Relaxed structures from a DFT study of Sn on Ta's site in LiTaO3 (R3c)

They can include metastable forms and reference structures, such as a clean host or a free molecule. Learned potentials proposed many of the starting structures, and made any amorphous part.

A periodic cell (Li38O114SnTa37, charge +3), relaxed in r2SCAN:
190
Lattice="7.706 10.3812 4.6005 12.8434 -1.483 -4.6005 -5.1374 11.8642 -4.6005" pbc="T T T"
O 6.099 10.441 -7.656
O 8.61 11.554 -7.505
Li 5.152 8.834 -6.906
Li 7.735 13.401 -6.865
Ta 10.363 5.75 -6.359
O 9.229 8.602 -6.293
Ta 2.612 10.367 -6.221
Sn 7.432 10.552 -6.185
Ta 10.268 14.831 -6.193
O 9.28 9.817 -5.47
O 9.462 7.536 -5.332
O 6.654 8.996 -5.254
O 11.792 9.052 -5.254
O 12.203 3.04 -5.245
O 9.276 4.653 -5.245
O 6.788 5.718 -5.215
O 11.89 5.766 -5.211
O 4.482 7.451 -5.222
O 1.597 9.05 -5.232
O -0.938 10.164 -5.188
O 4.226 10.2 -5.222
O 1.908 11.884 -5.22
O 12.192 11.903 -5.196
O 6.901 12.079 -5.152
O 4.13 13.509 -5.236
O 9.251 13.509 -5.242
O 11.915 14.581 -5.232
O 6.792 14.686 -5.182
O 9.652 16.373 -5.227
O 11.864 17.947 -5.216
Li 2.608 7.402 -4.556
Li 12.885 7.413 -4.637
Li -0.039 11.855 -4.564
Li 12.689 16.241 -4.579
Li 7.73 16.329 -4.555
Li 10.282 2.994 -4.547
Li 7.592 7.409 -4.52
Li 5.086 11.907 -4.508
Li 10.371 12.117 -4.444
Ta 15.286 17.5 -4.132
Ta 10.263 0.037 -3.92
Ta 7.722 4.456 -3.865
Ta 12.853 4.467 -3.889
Ta 0.09 8.849 -3.923
Ta 5.159 8.894 -3.905
Ta -2.586 13.342 -3.88
Ta 2.559 13.264 -3.947
Ta 7.704 13.364 -3.856
Ta 12.887 13.362 -3.876
Ta 10.289 17.782 -3.873
Ta 10.401 8.896 -3.76
O -1.6 8.586 -2.973
O 8.764 12 -2.988
O 1.037 16.433 -2.958
O 16.429 16.502 -2.952
O 8.625 -0.202 -2.938
O 5.785 1.523 -2.92
O 10.949 1.498 -2.904
O 3.59 3.12 -2.929
O 8.742 3.135 -2.935
O 13.85 3.142 -2.931
O 6.087 4.24 -2.902
O 11.209 4.224 -2.929
O 3.255 5.969 -2.905
O 8.384 6.007 -2.945
O 13.499 5.984 -2.913
O 1.052 7.542 -2.933
O 11.27 7.509 -2.914
O 6.175 7.586 -2.938
O 3.505 8.686 -2.926
O 8.691 8.724 -2.931
O 13.762 8.682 -2.923
O 0.589 10.396 -2.894
O 5.804 10.429 -2.918
O 10.975 10.447 -2.943
O 16.067 10.424 -2.914
O 3.599 12.006 -2.944
O 13.868 12.023 -2.921
O -1.506 12.077 -2.94
O 0.953 13.131 -2.892
O 11.224 13.141 -2.924
O 16.345 13.148 -2.919
O 3.276 14.821 -2.946
O -1.955 14.873 -2.922
O 8.398 14.892 -2.911
O 13.519 14.888 -2.932
O 6.165 16.469 -2.922
O 11.32 16.467 -2.944
O 3.503 17.567 -2.904
O 8.649 17.587 -2.923
O 13.828 17.605 -2.905
O 10.941 19.323 -2.92
O 6.092 13.168 -2.841
Li -1.94 10.329 -2.535
Li 7.718 1.51 -2.315
Li 0.116 5.894 -2.277
Li 5.175 5.935 -2.258
Li 15.441 5.912 -2.274
Li 2.569 10.356 -2.257
Li 7.745 10.38 -2.261
Li -0.033 14.836 -2.285
Li 5.219 14.817 -2.308
Li 10.309 14.844 -2.263
Li 7.708 19.255 -2.293
Li 10.277 5.88 -2.232
Li 12.898 10.392 -2.221
Li 15.411 14.82 -2.208
Ta 2.629 16.14 -1.706
Ta 0.005 2.992 -1.593
Ta 5.134 2.955 -1.576
Ta 10.306 2.967 -1.567
Ta 2.613 7.425 -1.572
Ta 7.734 7.425 -1.584
Ta 12.901 7.403 -1.55
Ta 17.998 7.405 -1.571
Ta 5.168 11.811 -1.595
Ta 0.044 11.904 -1.557
Ta 15.411 11.871 -1.577
Ta 7.738 16.288 -1.58
Ta 12.861 16.316 -1.568
Ta 5.152 20.769 -1.573
Ta 10.283 11.907 -1.547
O 17.346 8.947 -0.652
O 19.524 10.568 -0.653
O 1.79 17.707 -0.665
O 1.901 0.028 -0.596
O 4.104 1.645 -0.624
O 6.783 2.734 -0.615
O 1.621 2.752 -0.593
O 4.509 4.493 -0.619
O 9.635 4.502 -0.63
O 1.564 6.111 -0.629
O 6.728 6.11 -0.626
O 11.863 6.101 -0.602
O 4.247 7.204 -0.608
O 9.368 7.207 -0.607
O 14.528 7.221 -0.609
O 1.95 8.95 -0.621
O 12.206 8.94 -0.63
O 7.091 8.953 -0.63
O 4.149 10.534 -0.602
O 14.411 10.548 -0.62
O 9.291 10.551 -0.637
O 1.66 11.644 -0.603
O 6.796 11.658 -0.609
O 11.927 11.652 -0.621
O 17.067 11.674 -0.614
O 4.46 13.367 -0.625
O 9.626 13.406 -0.622
O 14.792 13.407 -0.62
O 1.578 14.943 -0.645
O 6.699 14.986 -0.635
O 11.856 14.981 -0.632
O 4.211 16.111 -0.62
O 9.378 16.109 -0.608
O 7.093 17.842 -0.65
O 4.105 19.476 -0.545
O 1.679 20.543 -0.55
Li 7.705 4.443 -0.069
Li 5.193 17.819 -0.101
Li 2.57 4.454 0.028
Li 5.174 8.888 0.04
Li 10.281 8.895 0.045
Li 15.431 8.909 0.019
Li 12.864 13.34 0.042
Li 7.72 13.356 0.042
Li 2.553 13.3 0.063
Ta 5.104 14.722 0.646
Ta 5.155 5.917 0.722
Ta 10.297 5.917 0.724
Ta 2.59 10.365 0.745
Ta 7.732 10.393 0.722
Ta 12.853 10.369 0.731
Ta 10.311 14.848 0.73
O 6.15 13.488 1.648
O 3.513 5.713 1.683
O 5.807 7.445 1.691
O 10.903 7.441 1.721
O 3.595 9.045 1.699
O 13.853 9.044 1.675
O 8.733 9.055 1.669
O 6.099 10.149 1.697
O 11.202 10.162 1.7
O 8.372 11.911 1.689
O 8.651 14.616 1.673
O 5.843 16.281 1.664
Li 7.734 7.417 2.018
Li 5.162 11.836 2.317
Li 10.291 11.874 2.325
Li 7.647 10.456 4.429

A periodic cell (Li38O114SnTa37, charge +2, atomic moments summing to 0.8 μB), relaxed in r2SCAN:
190
Lattice="7.706 10.3812 4.6005 12.8434 -1.483 -4.6005 -5.1374 11.8642 -4.6005" pbc="T T T"
O 8.634 11.856 -7.619
O 6.21 10.536 -7.497
O 8.212 8.726 -7.238
Li 5.111 8.883 -7.065
Li 7.69 13.529 -6.903
Li 10.423 8.897 -6.727
Ta 10.277 5.923 -6.179
Ta 2.587 10.342 -6.201
Sn 7.804 10.759 -6.222
Ta 10.267 14.813 -6.165
O 7.477 8.613 -6.082
O 4.307 10.132 -5.251
O 12.193 3.016 -5.199
O 9.271 4.607 -5.211
O 6.796 5.707 -5.23
O 11.924 5.715 -5.222
O 4.617 7.54 -5.231
O 9.669 7.455 -5.205
O 1.601 9.057 -5.185
O 11.839 9.066 -5.22
O -0.923 10.169 -5.211
O 9.433 10.237 -5.223
O 1.949 11.887 -5.216
O 12.198 11.916 -5.202
O 4.13 13.502 -5.211
O 9.239 13.493 -5.226
O 11.909 14.605 -5.202
O 6.777 14.679 -5.189
O 9.627 16.354 -5.204
O 11.829 17.953 -5.209
O 6.898 12.023 -5.088
Li 10.272 2.959 -4.55
Li 2.534 7.373 -4.579
Li 0.009 11.837 -4.569
Li 12.719 16.276 -4.56
Li 7.809 7.236 -4.476
Li 12.815 7.428 -4.535
Li 5.092 11.862 -4.525
Li 10.299 11.892 -4.509
Li 7.692 16.338 -4.548
Ta 15.314 17.519 -4.076
Ta 10.303 0.02 -3.855
Ta 7.716 4.425 -3.869
Ta -0.001 8.897 -3.858
Ta 10.259 8.951 -3.872
Ta 2.547 13.288 -3.913
Ta 12.847 13.336 -3.859
Ta -2.496 13.378 -3.917
Ta 10.236 17.78 -3.879
Ta 12.804 4.463 -3.848
Ta 4.942 8.914 -3.775
Ta 7.685 13.373 -3.83
O 6.15 7.643 -3.007
O 8.591 8.717 -2.959
O 5.788 10.421 -2.955
O 1.014 16.448 -2.97
O 13.718 17.547 -3.002
O 8.666 -0.22 -2.89
O 5.788 1.537 -2.909
O 10.933 1.547 -2.9
O 8.709 3.118 -2.905
O 3.58 3.152 -2.92
O 13.853 3.158 -2.908
O 6.058 4.253 -2.912
O 11.171 4.251 -2.9
O 3.208 6.038 -2.93
O 8.334 5.994 -2.936
O 13.464 5.993 -2.91
O 0.983 7.577 -2.88
O 11.265 7.615 -2.907
O -1.659 8.697 -2.912
O 13.763 8.706 -2.895
O 3.384 8.762 -2.855
O 0.631 10.442 -2.912
O 10.924 10.448 -2.886
O 16.062 10.421 -2.894
O -1.581 12.038 -2.908
O 3.574 12.007 -2.924
O 13.853 12.016 -2.904
O 8.71 12.059 -2.888
O 0.917 13.142 -2.92
O 11.205 13.145 -2.897
O 16.33 13.133 -2.897
O 3.251 14.837 -2.934
O -1.897 14.905 -2.929
O 8.356 14.925 -2.905
O 13.492 14.872 -2.907
O 16.391 16.432 -2.933
O 6.124 16.489 -2.902
O 11.26 16.489 -2.894
O 3.47 17.586 -2.913
O 8.603 17.616 -2.909
O 10.914 19.329 -2.931
O 6.058 13.18 -2.84
Li 7.716 1.473 -2.274
Li -0.03 5.928 -2.261
Li 15.394 5.934 -2.251
Li 5.137 5.956 -2.276
Li 10.256 5.959 -2.259
Li 7.694 10.402 -2.255
Li -0.011 14.837 -2.254
Li 7.681 19.287 -2.25
Li 2.507 10.435 -2.172
Li 12.839 10.387 -2.238
Li 5.175 14.832 -2.237
Li 10.27 14.842 -2.247
Li 15.408 14.79 -2.214
Ta 2.603 16.178 -1.672
Ta 0.014 2.992 -1.572
Ta 5.152 2.994 -1.589
Ta 7.694 7.441 -1.582
Ta 12.821 7.433 -1.568
Ta 17.979 7.4 -1.56
Ta 15.416 11.849 -1.558
Ta 0.005 11.879 -1.561
Ta 5.126 11.873 -1.56
Ta 7.698 16.319 -1.564
Ta 12.865 16.314 -1.585
Ta 5.138 20.777 -1.56
Ta 10.267 2.976 -1.535
Ta 2.51 7.373 -1.508
Ta 10.274 11.877 -1.549
O 1.68 2.772 -0.662
O 6.664 6.124 -0.664
O 1.81 17.738 -0.681
O 1.9 0.034 -0.574
O 4.149 1.633 -0.638
O 6.785 2.752 -0.614
O 4.48 4.5 -0.617
O 9.597 4.508 -0.607
O 1.554 6.051 -0.586
O 11.811 6.109 -0.61
O 4.196 7.218 -0.613
O 9.324 7.225 -0.618
O 14.476 7.203 -0.615
O 1.902 8.928 -0.57
O 17.38 8.922 -0.567
O 7.049 8.958 -0.616
O 12.194 8.954 -0.584
O 4.123 10.536 -0.61
O 9.269 10.549 -0.604
O 14.409 10.535 -0.593
O 19.538 10.563 -0.63
O 17.06 11.642 -0.588
O 1.65 11.652 -0.61
O 6.774 11.651 -0.612
O 11.92 11.662 -0.583
O 4.472 13.383 -0.595
O 9.641 13.418 -0.597
O 14.769 13.388 -0.606
O 1.56 14.962 -0.634
O 6.683 15.004 -0.612
O 11.838 15.039 -0.603
O 4.194 16.106 -0.62
O 9.346 16.118 -0.609
O 7.071 17.865 -0.606
O 1.668 20.528 -0.577
O 4.106 19.458 -0.546
Li 7.671 4.467 -0.027
Li 15.423 8.886 0.029
Li 7.701 13.357 0.037
Li 12.835 13.359 0.035
Li 5.174 17.786 0.047
Li 2.561 4.442 0.068
Li 5.13 8.9 0.061
Li 10.263 8.905 0.051
Li 2.562 13.332 0.074
Ta 5.122 5.928 0.727
Ta 10.263 5.932 0.734
Ta 2.567 10.375 0.749
Ta 7.7 10.394 0.733
Ta 12.845 10.389 0.743
Ta 5.128 14.824 0.739
Ta 10.271 14.855 0.736
O 3.495 5.731 1.704
O 5.786 7.457 1.687
O 10.88 7.464 1.71
O 3.58 9.063 1.712
O 8.708 9.069 1.697
O 13.864 9.065 1.716
O 6.07 10.168 1.714
O 11.199 10.175 1.724
O 8.345 11.924 1.682
O 6.145 13.519 1.683
O 8.621 14.652 1.688
O 5.774 16.368 1.676
Li 7.704 7.432 2.164
Li 10.273 11.897 2.303
Li 5.156 11.868 2.355
Li 7.661 10.429 4.443

A periodic cell (Li38O114SnTa37, charge +3), relaxed in r2SCAN:
190
Lattice="7.706 10.3812 4.6005 12.8434 -1.483 -4.6005 -5.1374 11.8642 -4.6005" pbc="T T T"
O 8.632 11.854 -7.646
O 8.349 8.944 -7.495
O 6.104 10.504 -7.488
Li 5.055 8.879 -7.179
Li 10.276 8.859 -6.993
Li 7.693 13.452 -6.899
Sn 7.826 10.57 -6.384
Ta 2.472 10.414 -6.288
Ta 10.352 5.896 -6.238
Ta 10.27 14.81 -6.175
O 6.779 5.665 -5.256
O 11.98 5.706 -5.257
O 9.746 7.48 -5.279
O -0.897 10.166 -5.254
O 4.255 10.262 -5.29
O 12.208 3.005 -5.225
O 9.273 4.685 -5.2
O 4.655 7.579 -5.205
O 11.946 9.048 -5.229
O 1.615 9.06 -5.229
O 9.387 10.175 -5.21
O 1.927 11.925 -5.249
O 7.017 11.911 -5.173
O 12.204 11.917 -5.225
O 4.136 13.521 -5.226
O 9.264 13.495 -5.239
O 6.785 14.637 -5.236
O 11.921 14.63 -5.226
O 9.635 16.355 -5.228
O 11.839 17.964 -5.221
Li 8.082 6.893 -4.81
Li 10.278 2.968 -4.584
Li 2.53 7.341 -4.627
Li 12.911 7.365 -4.57
Li 0.022 11.834 -4.645
Li 5.169 11.942 -4.6
Li 7.719 16.303 -4.574
Li 12.84 16.323 -4.591
Li 10.265 11.887 -4.549
Ta 10.455 8.955 -4.078
O 7.368 8.447 -4.002
Ta 10.289 0.007 -3.881
Ta 7.686 4.396 -3.881
Ta 12.829 4.437 -3.873
Ta 0.027 8.896 -3.91
Ta 4.829 9.091 -3.93
Ta 7.677 13.324 -3.902
Ta 12.842 13.349 -3.886
Ta -2.51 13.381 -3.927
Ta 2.608 13.36 -3.912
Ta 10.236 17.798 -3.909
Ta 15.428 17.793 -3.891
O 6.351 7.817 -3.157
O 8.418 8.809 -3.05
O 8.619 -0.199 -2.951
O 3.206 6.028 -2.971
O 8.314 6.038 -2.965
O -1.626 8.68 -2.965
O 5.767 10.435 -2.961
O 0.634 10.453 -2.952
O -1.885 14.916 -2.958
O 10.887 19.351 -2.958
O 5.789 1.542 -2.942
O 10.914 1.536 -2.92
O 3.591 3.145 -2.937
O 8.708 3.123 -2.921
O 13.853 3.137 -2.924
O 11.175 4.243 -2.939
O 6.049 4.267 -2.917
O 13.453 5.99 -2.941
O 1.008 7.572 -2.915
O 11.213 7.602 -2.921
O 13.748 8.691 -2.943
O 3.37 8.796 -2.911
O 10.897 10.417 -2.926
O 16.055 10.428 -2.923
O -1.595 12.04 -2.906
O 3.554 12.015 -2.937
O 8.71 12.046 -2.912
O 13.857 12.041 -2.926
O 6.037 13.143 -2.923
O 11.198 13.134 -2.928
O 16.341 13.147 -2.91
O 0.919 13.184 -2.945
O 3.21 14.884 -2.931
O 8.34 14.878 -2.943
O 13.472 14.906 -2.932
O 6.125 16.447 -2.917
O 0.999 16.498 -2.933
O 11.272 16.531 -2.893
O 16.422 16.486 -2.907
O 3.486 17.599 -2.942
O 8.604 17.582 -2.944
O 13.777 17.617 -2.923
Li 10.274 5.937 -2.351
Li 7.715 1.483 -2.284
Li 0.008 5.905 -2.292
Li 15.378 5.949 -2.262
Li 12.849 10.39 -2.282
Li 5.131 14.823 -2.257
Li 10.266 14.84 -2.292
Li 15.415 14.843 -2.275
Li 0.012 14.885 -2.27
Li 7.67 19.247 -2.291
Li 4.977 5.759 -2.176
Li 2.493 10.439 -2.172
Li 7.639 10.506 -2.224
Ta 0.059 11.954 -1.664
Ta 0.009 2.962 -1.588
Ta 5.158 2.957 -1.59
Ta 10.281 2.991 -1.582
Ta 2.522 7.364 -1.554
Ta 12.804 7.425 -1.597
Ta 17.982 7.409 -1.589
Ta 5.115 11.87 -1.582
Ta 10.248 11.862 -1.6
Ta 15.428 11.851 -1.589
Ta 2.579 16.326 -1.579
Ta 7.716 16.278 -1.591
Ta 12.855 16.315 -1.613
Ta 5.149 20.766 -1.593
Ta 7.755 7.323 -1.469
O 1.69 2.763 -0.693
O 6.701 6.049 -0.652
O 4.259 7.196 -0.718
O 9.254 10.519 -0.659
O 6.773 11.627 -0.656
O 1.655 11.657 -0.653
O 1.952 0.051 -0.633
O 4.169 1.621 -0.642
O 6.799 2.768 -0.637
O 4.492 4.497 -0.638
O 9.612 4.521 -0.641
O 1.588 6.051 -0.605
O 11.827 6.089 -0.625
O 14.464 7.207 -0.647
O 9.389 7.261 -0.628
O 1.937 8.921 -0.61
O 7.053 8.89 -0.64
O 17.361 8.941 -0.62
O 12.193 8.96 -0.634
O 4.119 10.537 -0.635
O 14.407 10.54 -0.633
O 19.55 10.541 -0.628
O 11.921 11.671 -0.638
O 17.066 11.651 -0.621
O 4.471 13.392 -0.621
O 9.641 13.392 -0.616
O 14.779 13.387 -0.604
O 1.558 15.007 -0.634
O 6.695 14.975 -0.631
O 11.838 15.047 -0.623
O 4.219 16.108 -0.626
O 9.36 16.09 -0.644
O 7.099 17.842 -0.642
O 1.933 17.855 -0.619
O 4.148 19.458 -0.607
O 1.656 20.549 -0.643
Li 2.569 4.421 0.038
Li 5.126 8.895 0.028
Li 15.421 8.89 -0.04
Li 7.696 13.33 0.022
Li 2.55 13.357 0.035
Li 12.825 13.369 0.006
Li 5.17 17.799 -0.013
Li 7.707 4.424 0.071
Li 10.297 8.925 0.055
Ta 5.09 5.928 0.743
Ta 10.304 5.9 0.739
Ta 2.564 10.376 0.726
Ta 7.701 10.366 0.711
Ta 12.812 10.428 0.67
Ta 5.134 14.806 0.71
Ta 10.266 14.822 0.711
O 5.774 7.462 1.649
O 3.464 5.757 1.675
O 10.916 7.453 1.67
O 3.564 9.058 1.677
O 8.713 9.056 1.671
O 13.81 9.061 1.671
O 6.055 10.164 1.656
O 11.192 10.181 1.655
O 8.337 11.9 1.654
O 6.145 13.5 1.667
O 8.626 14.628 1.666
O 5.804 16.349 1.66
Li 7.7 7.421 2.332
Li 5.149 11.854 2.329
Li 10.265 11.873 2.298
Li 7.726 10.373 4.461

A periodic cell (Li16O48SnTa15, charge +3), relaxed in HSE06:
80
Lattice="5.1374 -8.8982 0 -5.1374 -8.8982 0 -5.1374 -2.9661 -9.201" pbc="T T T"
Li -2.717 -16.403 -9.156
Li -5.22 -11.862 -9.14
Ta -5.277 -6.214 -8.711
Ta -2.621 -10.433 -8.564
Ta -5.079 -14.825 -8.519
Ta -7.726 -10.372 -8.456
O -1.605 -11.808 -7.667
O -4.083 -16.13 -7.554
O -6.739 -15.14 -7.553
O -4.12 -7.22 -7.557
O -4.23 -19.594 -7.48
O -1.582 -15.007 -7.478
O -4.574 -13.306 -7.48
O -6.649 -11.634 -7.526
O -4.181 -10.582 -7.49
O -1.854 -8.952 -7.497
O -7.111 -8.84 -7.507
Li -7.116 -13.383 -7.134
Li -4.991 -17.773 -6.952
Li -2.598 -13.41 -6.881
Li -5.183 -8.883 -6.853
Ta -2.48 -7.587 -6.344
O -3.634 -4.752 -6.26
Ta -2.579 -16.277 -6.166
Sn -0.288 -11.695 -6.187
Ta -5.122 -11.796 -6.146
O -3.606 -3.572 -5.46
O -3.382 -5.788 -5.331
O -3.636 -17.596 -5.247
O -3.244 -14.768 -5.219
O -1.102 -13.195 -5.217
O -6.212 -13.145 -5.235
O -3.532 -12.032 -5.158
O -5.778 -10.294 -5.194
O -3.598 -8.663 -5.236
O -6.105 -7.622 -5.182
O -0.996 -7.548 -5.167
O -0.834 -10.191 -5.123
Li -5.144 -14.789 -4.743
Li -0.153 -14.791 -4.552
Li -2.475 -18.987 -4.485
Li -2.666 -10.338 -4.468
Ta -2.578 -13.324 -3.877
Ta -0.044 -8.916 -3.89
Ta -5.1 -8.833 -3.878
Ta -2.467 -4.451 -3.751
O 1.047 -10.219 -2.986
O -1.611 -18.012 -2.894
O -1.55 -14.636 -2.935
O -4.247 -13.565 -2.886
O 0.982 -13.522 -2.907
O -1.991 -11.815 -2.851
O -4.097 -10.151 -2.923
O 0.701 -7.389 -2.9
O -4.482 -7.315 -2.93
O -1.579 -5.833 -2.93
O -1.888 -2.897 -2.928
O -1.608 -9.07 -2.811
Li -5.058 -11.803 -2.536
Li -2.469 -16.301 -2.396
Li -0.019 -11.861 -2.309
Li -2.596 -7.429 -2.193
Ta 0.069 -6.075 -1.66
Ta -0.01 -14.801 -1.593
Ta 2.574 -10.351 -1.581
Ta -2.566 -10.345 -1.55
O -1.062 -16.115 -0.673
O -0.621 -13.268 -0.652
O 1.576 -11.68 -0.638
O -0.958 -10.581 -0.56
O -3.24 -8.847 -0.575
O 1.872 -8.845 -0.643
O -1.031 -7.235 -0.618
O -3.548 -6.174 -0.582
O 1.618 -6.104 -0.57
O -0.787 -4.509 -0.648
O -0.947 -1.699 -0.565
O -3.643 -11.617 -0.53
Li -0.047 -17.708 -0.181
Li -2.532 -13.252 -0.119

A periodic cell (Li16O48SnTa15, charge +2, net moment 1 μB), relaxed in HSE06:
80
Lattice="5.1374 -8.8982 0 -5.1374 -8.8982 0 -5.1374 -2.9661 -9.201" pbc="T T T"
Li -2.706 -16.334 -9.156
Li -5.094 -11.923 -9.145
Li -2.548 -7.425 -9.141
Ta -5.247 -6.221 -8.654
Ta -5.17 -14.822 -8.476
Ta -7.65 -10.367 -8.484
Ta -2.552 -10.361 -8.464
O -4.214 -19.28 -7.601
O -1.684 -15.097 -7.572
O -4.128 -16.09 -7.493
O -6.791 -15.038 -7.501
O -4.521 -13.274 -7.537
O -6.7 -11.666 -7.466
O -1.488 -11.667 -7.498
O -4.172 -10.6 -7.488
O -7.05 -8.85 -7.513
O -1.916 -8.828 -7.526
O -4.151 -7.282 -7.518
O -4.678 -4.629 -7.184
Li -2.606 -13.361 -7.088
Li -5.154 -17.587 -6.94
Li -5.128 -8.927 -6.812
Li -7.529 -13.347 -6.714
Ta -2.563 -16.322 -6.169
Ta -5.092 -11.864 -6.174
Sn 0.105 -11.486 -6.221
Ta -2.58 -7.426 -6.16
O -0.239 -13.627 -6.077
O -3.614 -17.615 -5.224
O -3.074 -14.719 -5.209
O -6.105 -13.165 -5.205
O -3.406 -12.126 -5.225
O -5.717 -10.352 -5.191
O -3.578 -8.716 -5.192
O -6.073 -7.666 -5.201
O -0.939 -7.622 -5.204
O -3.155 -5.877 -5.207
O -3.42 -3.123 -5.208
O -0.804 -10.279 -5.039
Li -0.083 -5.966 -4.673
Li -7.666 -10.36 -4.533
Li -2.641 -10.396 -4.526
Li -5.033 -6.131 -4.481
Ta -5.146 -8.913 -3.863
Ta -0.047 -8.914 -3.855
Ta -2.579 -4.404 -3.873
Ta -2.758 -13.342 -3.751
O -1.532 -14.583 -2.99
O 0.684 -7.32 -2.951
O -1.623 -18.027 -2.882
O 0.916 -13.538 -2.944
O -1.956 -11.829 -2.916
O -4.114 -10.208 -2.893
O 1.01 -10.161 -2.874
O -4.524 -7.354 -2.932
O -1.559 -5.758 -2.927
O -1.928 -2.907 -2.885
O -4.299 -13.482 -2.811
O -1.637 -9.057 -2.809
Li -2.496 -16.321 -2.282
Li -5.196 -11.763 -2.344
Li -0.022 -11.844 -2.264
Li -2.631 -7.371 -2.338
Ta 0.018 -14.8 -1.585
Ta -0.021 -6.087 -1.623
Ta -2.584 -10.361 -1.538
Ta 2.553 -10.393 -1.546
O -1.05 -16.098 -0.675
O -3.479 -6.162 -0.665
O -0.625 -13.293 -0.605
O -3.619 -11.684 -0.55
O 1.541 -11.688 -0.606
O -0.947 -10.601 -0.602
O 1.975 -8.859 -0.567
O -1.001 -7.335 -0.62
O 1.589 -6.147 -0.595
O -0.766 -4.527 -0.63
O -0.923 -1.733 -0.561
O -3.25 -8.898 -0.525
Li -0.077 -17.74 -0.179

A periodic cell (Li16O48SnTa15, charge +1), relaxed in HSE06:
80
Lattice="5.1374 -8.8982 0 -5.1374 -8.8982 0 -5.1374 -2.9661 -9.201" pbc="T T T"
Li -2.648 -16.317 -9.161
Li -5.096 -11.908 -9.153
Li -2.556 -7.417 -9.141
Ta -5.22 -6.13 -8.578
Ta -5.157 -14.827 -8.469
Ta -7.671 -10.383 -8.474
Ta -2.566 -10.346 -8.485
O -4.21 -19.375 -7.579
O -1.71 -15.137 -7.593
O -1.52 -11.624 -7.558
O -4.156 -16.121 -7.489
O -6.788 -15.025 -7.509
O -4.491 -13.289 -7.535
O -6.696 -11.688 -7.479
O -4.191 -10.591 -7.511
O -7.071 -8.874 -7.496
O -1.922 -8.816 -7.543
O -4.151 -7.291 -7.516
O -4.72 -4.636 -7.156
Li -2.467 -13.343 -6.977
Li -5.163 -17.67 -6.893
Li -5.133 -8.928 -6.827
Li -2.507 -4.46 -6.721
Ta -2.572 -16.317 -6.17
Ta -5.092 -11.878 -6.19
Sn 0.074 -11.616 -6.216
Ta -2.576 -7.417 -6.171
O -0.484 -13.558 -5.948
O -3.6 -17.616 -5.212
O -3.122 -14.744 -5.194
O -6.079 -13.168 -5.197
O -3.387 -12.12 -5.247
O -5.701 -10.358 -5.202
O -3.565 -8.716 -5.198
O -6.078 -7.667 -5.217
O -0.934 -7.629 -5.212
O -3.132 -5.882 -5.201
O -3.388 -3.117 -5.196
O -0.758 -10.281 -5.089
Li -5.053 -6.018 -4.592
Li -0.08 -5.977 -4.632
Li -7.658 -10.356 -4.549
Li -2.607 -10.384 -4.543
Ta -5.136 -8.9 -3.873
Ta -0.032 -8.92 -3.872
Ta -2.58 -4.379 -3.89
Ta -2.748 -13.339 -3.778
O -1.533 -14.574 -3.003
O -1.618 -18.02 -2.901
O 0.93 -13.524 -2.937
O -1.952 -11.826 -2.924
O -4.118 -10.202 -2.898
O 1.009 -10.173 -2.884
O -4.514 -7.346 -2.944
O 0.655 -7.322 -2.943
O -1.556 -5.739 -2.914
O -1.914 -2.903 -2.876
O -4.281 -13.471 -2.827
O -1.633 -9.067 -2.829
Li -2.52 -16.306 -2.277
Li -2.617 -7.372 -2.322
Li -0.055 -2.868 -2.276
Li -0.013 -11.842 -2.246
Ta 0.02 -14.795 -1.602
Ta -2.576 -10.355 -1.553
Ta 2.56 -10.381 -1.552
Ta -0.04 -6.049 -1.609
O -1.049 -16.086 -0.693
O -0.622 -13.286 -0.621
O 1.548 -11.681 -0.61
O -0.944 -10.596 -0.606
O -3.24 -8.881 -0.555
O 1.954 -8.841 -0.605
O -1.004 -7.312 -0.611
O -3.491 -6.159 -0.649
O 1.6 -6.122 -0.626
O -0.707 -4.479 -0.608
O -0.931 -1.708 -0.566
O -3.609 -11.65 -0.529
Li -0.084 -17.716 -0.088

A periodic cell (Li16O48SnTa15, charge -1), relaxed in HSE06:
80
Lattice="5.1374 -8.8982 0 -5.1374 -8.8982 0 -5.1374 -2.9661 -9.201" pbc="T T T"
Li -7.678 -7.412 -9.178
Li -2.576 -7.427 -9.191
Li -0.003 -11.853 -9.143
Ta -5.137 -14.829 -8.479
Ta -7.704 -10.376 -8.479
Ta -2.573 -10.379 -8.48
Ta -5.128 -5.93 -8.481
O -4.203 -19.45 -7.542
O -4.135 -16.137 -7.512
O -1.632 -15.051 -7.522
O -6.768 -15.038 -7.515
O -4.5 -13.302 -7.517
O -6.697 -11.681 -7.512
O -1.596 -11.705 -7.546
O -4.209 -10.591 -7.517
O -7.068 -8.847 -7.521
O -1.94 -8.847 -7.525
O -4.13 -7.247 -7.517
O -4.47 -4.427 -7.541
Li -2.531 -13.354 -6.866
Li -5.137 -8.895 -6.891
Li -0.013 -8.906 -6.871
Li -2.568 -4.432 -6.847
Ta -2.575 -16.311 -6.175
Ta -5.128 -11.873 -6.176
Sn 0 -11.863 -6.217
Ta -2.565 -7.405 -6.176
O -3.562 -17.625 -5.212
O -3.216 -14.8 -5.217
O -6.121 -13.178 -5.217
O -1.044 -13.248 -5.198
O -3.505 -12.063 -5.205
O -5.759 -10.335 -5.218
O -0.677 -10.274 -5.187
O -3.57 -8.717 -5.213
O -6.072 -7.628 -5.211
O -0.935 -7.608 -5.212
O -3.202 -5.89 -5.218
O -3.423 -3.172 -5.187
Li -0.003 -14.815 -4.618
Li -2.558 -10.374 -4.588
Li -2.566 -1.488 -4.598
Li 0.005 -5.925 -4.539
Ta -2.523 -13.34 -3.901
Ta -5.138 -8.897 -3.883
Ta -0.018 -8.937 -3.899
Ta -2.591 -4.409 -3.898
O -1.631 -18.01 -2.915
O -1.569 -14.66 -2.89
O -4.194 -13.57 -2.93
O 0.933 -13.559 -2.906
O -1.934 -11.817 -2.906
O -4.132 -10.201 -2.913
O 1.008 -10.207 -2.903
O -1.641 -9.101 -2.889
O -4.505 -7.372 -2.915
O 0.622 -7.375 -2.925
O -1.561 -5.748 -2.927
O -1.918 -2.921 -2.894
Li 0.001 -11.863 -2.268
Li -2.549 -7.389 -2.272
Li 2.543 -7.407 -2.262
Li 0.02 -2.989 -2.279
Ta 0.001 -14.834 -1.58
Ta -2.57 -10.374 -1.577
Ta 2.574 -10.382 -1.578
Ta 0 -5.927 -1.619
O -1 -16.137 -0.614
O -0.623 -13.3 -0.614
O -3.569 -11.692 -0.623
O 1.566 -11.686 -0.61
O -0.933 -10.593 -0.608
O -3.2 -8.855 -0.611
O 1.938 -8.851 -0.625
O -1.012 -7.231 -0.628
O 1.633 -6.16 -0.627
O -3.498 -6.141 -0.62
O -0.616 -4.403 -0.625
O -0.934 -1.694 -0.609
Li 0 -8.877 -0.003
